BaSO3 (Pnma)

BaSO3 was derived from PbSO3 (Pnma) by replacing Pb by Ba.

Method
PBEsol: plane-wave DFT (Quantum ESPRESSO), gave the structure
B3LYP: hybrid DFT (VASP), at the PBEsol geometry
SevenNet-l3i5: machine-learned potential, relaxed for itself

Computing times, on virtual CPUs of a shared server
Method | k-points | One run
PBEsol (Quantum ESPRESSO) | 3×4×3 | 3.6 min on 8 CPUs
MS2 (GPAW) | 3×4×3 | not given
B3LYP (VASP) | 2×2×2 | not given
SevenNet-l3i5 | n/a | 1.2 s on 1 CPU
One run is the wall time to compute the 20-atom cell from scratch, at fixed geometry with those k-points, plus any analysis of its bands, orbitals and charges, which differs between methods.

The formation energy's elemental references include the S8 molecule. In PBEsol, the conduction edge lies off the points of symmetry and was only roughly located, which at times puts the electron mass 10% or more off. In PBEsol, the valence edge lies off the points of symmetry and was only roughly located, which at times puts the hole mass 10% or more off.

Structure
The crystal is orthorhombic (Pnma). Its primitive cell in extended XYZ format, in Å:
20
Lattice="8.2525 0 0 0 5.5549 0 0 0 7.0304" pbc="T T T"
O 0.555 0.18 5.495
O 7.698 2.957 1.535
O 3.572 5.375 1.98
O 4.681 2.598 5.05
O 7.698 5.375 1.535
O 0.555 2.598 5.495
O 4.681 0.18 5.05
O 3.572 2.957 1.98
O 2.559 4.166 0.136
O 5.693 1.389 6.894
O 1.567 1.389 3.651
O 6.686 4.166 3.379
S 7.91 4.166 2.465
S 0.343 1.389 4.566
S 4.469 1.389 5.98
S 3.783 4.166 1.05
Ba 5.704 1.389 2.666
Ba 2.549 4.166 4.364
Ba 6.675 4.166 6.181
Ba 1.578 1.389 0.849

Properties
Band gap (eV): PBEsol gives 4.49, B3LYP gives 6.51
Formation energy (eV/atom): PBEsol gives −2.271, SevenNet-l3i5 gives −2.187
Volume per atom (Å³): PBEsol gives 16.11, SevenNet-l3i5 gives 17.13
Bulk modulus (GPa): SevenNet-l3i5 gives 41
Harmonic-mean electron mass (m_e): PBEsol gives 0.979
Harmonic-mean hole mass (m_e): PBEsol gives 3.31

In PBEsol the gap is indirect; the valence edge is mainly O p and S p.

Stability
At 0 K, SevenNet-l3i5 finds no imaginary vibration in a supercell of 40 atoms.